Crystal record: Al2B5N5As2 (R3m)

The starting structure is that of BN (F-43m), with 2/7 of the B replaced by Al and 2/7 of the N replaced by As in one ordered arrangement.

The geometry is from r2SCAN+rVV10 (our DFT code, 500 eV cutoff) under symmetry constraints. Values from rVV10 (our DFT code) follow a separate relaxation.

Computing times, on virtual CPUs of a shared Intel Xeon server
Method | k-points | One run
r2SCAN+rVV10 (our DFT code) | 13×13×13 | 88 s on 12 CPUs
r2SCAN+rVV10 (VASP) | 13×13×13 | not given
rVV10 (our DFT code) | 13×13×13 | 2.1 min on 6 CPUs
mBEEF (VASP) | 13×13×13 | not given
r2SCAN (our DFT code) | 13×13×13 | 7.4 min on 1 CPU
HSE06 (our DFT code) | 12×12×12 | 5.3 min on 16 CPUs
One run is the wall time to compute the 14-atom cell from scratch, at fixed geometry with those k-points, plus any analysis of its bands, orbitals and charges, which differs between methods.

The density of states is a broadened average over interpolated bands, and can be 20% or more from the value at the Fermi level itself.

The crystal is trigonal (R3m). Its primitive cell in POSCAR format:
Al2B5N5As2
1.0
-1.3954 2.4169 0
1.3954 2.4169 0
-1.3954 -0.8056 -19.7124
B N Al As
5 5 2 2
Direct
0.9982 0.0037 0.0055
0.2967 0.4066 0.1099
0.1197 0.7607 0.641
0.4184 0.1631 0.7447
0.7171 0.5659 0.8488
0.3236 0.3527 0.0291
0.6221 0.7558 0.1337
0.9108 0.1784 0.2676
0.4442 0.1116 0.6675
0.7428 0.5144 0.7717
0.5892 0.8215 0.2323
0.8782 0.2435 0.3653
0.1554 0.6891 0.5337
0.0336 0.9329 0.8993

Formation energy (eV/atom): r2SCAN+rVV10 gives −0.513, rVV10 gives −0.409
Density of states within 0.4 eV of E_F (states/eV per atom): r2SCAN+rVV10 gives 0.09, rVV10 gives 0.09